Relaxed structures: Cu2ZnSnS4

Superlattices of Cu2ZnSnS4 and Cu2ZnSnSe4 were built with (001) interfaces. Each has n planes of S and then n of Se, and n was varied. Each stands free: its atoms and lattice relaxed, so the two kinds of layer share one in-plane lattice. The two pure crystals are given unstrained, in the same structure.

Cu2ZnSnSe2S2 (Fmm2), 1 + 1 superlattice, relaxed in r2SCAN:
{"group": "Fmm2", "cell": {"a": 7.795, "b": 7.878, "c": 11.151}, "sites": [["Cu", "8b", 0.25, 0.25, 0.239], ["S", "8d", 0.2446, 0, 0.1353], ["Se", "8c", 0, 0.2387, 0.8684], ["Sn", "4a", 0, 0, 0.504], ["Zn", "4a", 0, 0, 0.0106]]}

Cu2ZnSnSe2S2 (Fmm2), 1 + 1 superlattice, relaxed in PBEsol:
{"group": "Fmm2", "cell": {"a": 7.75, "b": 7.828, "c": 11.057}, "sites": [["Cu", "8b", 0.25, 0.25, 0.2391], ["S", "8d", 0.2431, 0, 0.1372], ["Se", "8c", 0, 0.2367, 0.8663], ["Sn", "4a", 0, 0, 0.5038], ["Zn", "4a", 0, 0, 0.0111]]}

Cu2ZnSnSe2S2 (P-421m), 2 + 2 superlattice, relaxed in PBEsol:
{"group": "P-42_1m", "cell": {"a": 5.516, "c": 11.029}, "sites": [["Cu", "2a", 0, 0, 0], ["Cu", "2b", 0, 0, 0.5], ["S", "4e", 0.2444, 0.2556, 0.1078], ["Se", "4e", 0.2352, 0.7352, 0.3787], ["Sn", "2c", 0, 0.5, 0.7597], ["Zn", "2c", 0, 0.5, 0.2309]]}
